Relaxed structures: NbN

The outermost plane of Nb on both faces of a (11-20) film of NbN was replaced by Zr, In or Ta. The film has 12 atoms in its cell. They relaxed, at the in-plane lattice that an earlier step gave it.

A (11-20) film of NbN, about 9 Å thick, relaxed in PBE (VASP):
12
Lattice="5.1273 0 0 0 2.8814 0 0 0 20.3859" pbc="T T F"
Nb 4.384 1.441 6.588
N 0.723 0 6.653
Nb 1.708 1.441 7.947
N 3.406 0 7.961
N 0.876 0 9.46
Nb 4.286 1.441 9.457
N 3.439 0 10.926
Nb 1.722 1.441 10.929
N 0.842 0 12.425
Nb 4.271 1.441 12.439
N 3.287 0 13.733
Nb 1.82 1.441 13.798

A (11-20) film of NbN, about 9 Å thick, with Zr for the outermost Nb, relaxed in PBE (VASP):
12
Lattice="5.1273 0 0 0 2.8814 0 0 0 20.2136" pbc="T T F"
Zr 4.389 1.441 6.389
N 0.806 0 6.554
N 3.393 0 7.867
Nb 1.686 1.441 7.89
N 0.849 0 9.376
Nb 4.259 1.441 9.36
N 3.413 0 10.837
Nb 1.695 1.441 10.853
N 0.83 0 12.346
Nb 4.25 1.441 12.323
N 3.37 0 13.66
Zr 1.825 1.441 13.824

A (11-20) film of NbN, about 9 Å thick, with In for the outermost Nb, relaxed in PBE (VASP):
12
Lattice="5.1273 0 0 0 2.8814 0 0 0 20.2136" pbc="T T F"
In 4.47 1.441 5.726
N 1.024 0 6.543
Nb 1.674 1.441 7.803
N 3.297 0 8.076
N 0.764 0 9.328
Nb 4.153 1.441 9.346
N 3.328 0 10.886
Nb 1.589 1.441 10.868
N 0.733 0 12.138
Nb 4.238 1.441 12.411
N 3.587 0 13.671
In 1.906 1.441 14.487

A (11-20) film of NbN, about 9 Å thick, with Ta for the outermost Nb, relaxed in PBE (VASP):
12
Lattice="5.1273 0 0 0 2.8814 0 0 0 20.2136" pbc="T T F"
Ta 4.383 1.441 6.507
N 0.715 0 6.553
N 3.411 0 7.854
Nb 1.704 1.441 7.856
N 0.879 0 9.373
Nb 4.291 1.441 9.375
N 3.443 0 10.84
Nb 1.727 1.441 10.839
N 0.847 0 12.36
Nb 4.267 1.441 12.358
N 3.278 0 13.661
Ta 1.819 1.441 13.707
